Crystal record: Nb2Sn3S2Se8 (P3m1)

This crystal was built from Ta2Sn3S2Se8 (P3m1; itself made from SnSe2 by substitution) by replacing Ta by Nb.

r2SCAN+rVV10: meta-GGA DFT (VASP), gave the structure
HSE06: hybrid DFT (VASP), at the r2SCAN+rVV10 geometry
rev-vdW-DF2: plane-wave DFT (VASP), relaxed for itself

Computing times, on virtual CPUs of a shared Intel Xeon server
Method | k-points | One run
r2SCAN+rVV10 (VASP) | 9×9×1 | not given
rev-vdW-DF2 (VASP) | 9×9×1 | not given
TASK (VASP) | 9×9×1 | not given
HSE06 (VASP) | 8×8×1 | not given
PBEsol+DMFT (w2dynamics) | 10×10×1 | 25 min on 8 CPUs
One run is the wall time to compute the 15-atom cell from scratch, at fixed geometry with those k-points, plus any analysis of its bands, orbitals and charges, which differs between methods. HSE06 (VASP) takes its exact exchange from every second k-point along each axis. DMFT's k-points and times are for primitive cells, which can have fewer atoms, and one run covers its bands and all the iterations of its loop.

The formation energy's elemental references include the S8 molecule. HSE06 tends to make a metal's bands too wide and its moments too large, so a GGA is often nearer to measurement. The density of states is a broadened average over interpolated bands, and can be 20% or more from the value at the Fermi level itself.

The crystal is trigonal (P3m1). Its primitive cell in POSCAR format:
Nb2Sn3S2Se8
1.0
3.6775 0 0
-1.8388 3.1848 0
0 0 30.8818
S Se Sn Nb
2 8 3 2
Direct
0.3333 0.6667 0.0514
0.6667 0.3333 0.5491
0.6667 0.3333 0.1449
0.6667 0.3333 0.3437
0.3333 0.6667 0.2463
0.3333 0.6667 0.4491
0.6667 0.3333 0.7523
0.3333 0.6667 0.6492
0.6667 0.3333 0.9556
0.3333 0.6667 0.8577
0 0 0.3965
0 0 0.5967
0 0 0.805
0 0 0.007
0 0 0.1956

Property | Method and value
Formation energy (eV/atom) | r2SCAN+rVV10 gives −0.640, rev-vdW-DF2 gives −0.534
Volume per atom (Å³) | r2SCAN+rVV10 gives 24.11, rev-vdW-DF2 gives 23.88
Density of states within 0.4 eV of E_F (states/eV per atom) | r2SCAN+rVV10 gives 0.30, HSE06 gives 0.20, rev-vdW-DF2 gives 0.34

It has no band gap in r2SCAN+rVV10, and the states at the Fermi level are mainly Nb d. It has none in HSE06 either. Dynamical mean-field theory (PBEsol+DMFT in w2dynamics; U = 3 eV and J = 0.48 eV on Nb d; a static U of 3 eV on S p and 3 eV on Se p) describes the paramagnet at 600 K. Such results depend on U and J, and some true Mott insulators stay metals. The paramagnet is a Fermi liquid. It has a mass enhancement of 1.2 and no large unscreened d moment.